Relaxed structures: NbS2

The crystal structure of NbS2 was changed from R3m to trigonal prismatic (2H), pyrite or octahedral (1T). The composition was held, and the atoms and the lattice relaxed within each structure's symmetry.

NbS2 (R3m), relaxed in r2SCAN+D3(BJ) (VASP):
{"group": "R3m", "cell": {"a": 3.347, "c": 35.394}, "sites": [["Nb", "3a", 0, 0, 0.0001], ["Nb", "3a", 0, 0, 0.1658], ["S", "3a", 0, 0, 0.2902], ["S", "3a", 0, 0, 0.4557], ["S", "3a", 0, 0, 0.5428], ["S", "3a", 0, 0, 0.7101]]}

NbS2 (Pa-3), unstable to distortion according to a learned potential, relaxed in r2SCAN+D3(BJ) (VASP):
{"group": "Pa-3", "cell": {"a": 6.058}, "sites": [["Nb", "4a", 0, 0, 0], ["S", "8c", 0.1461, 0.6461, 0.8539]]}

NbS2 (Pa-3), unstable to distortion according to a learned potential, relaxed in rev-vdW-DF2 (VASP):
{"group": "Pa-3", "cell": {"a": 6.068}, "sites": [["Nb", "4a", 0, 0, 0], ["S", "8c", 0.1444, 0.6444, 0.8556]]}
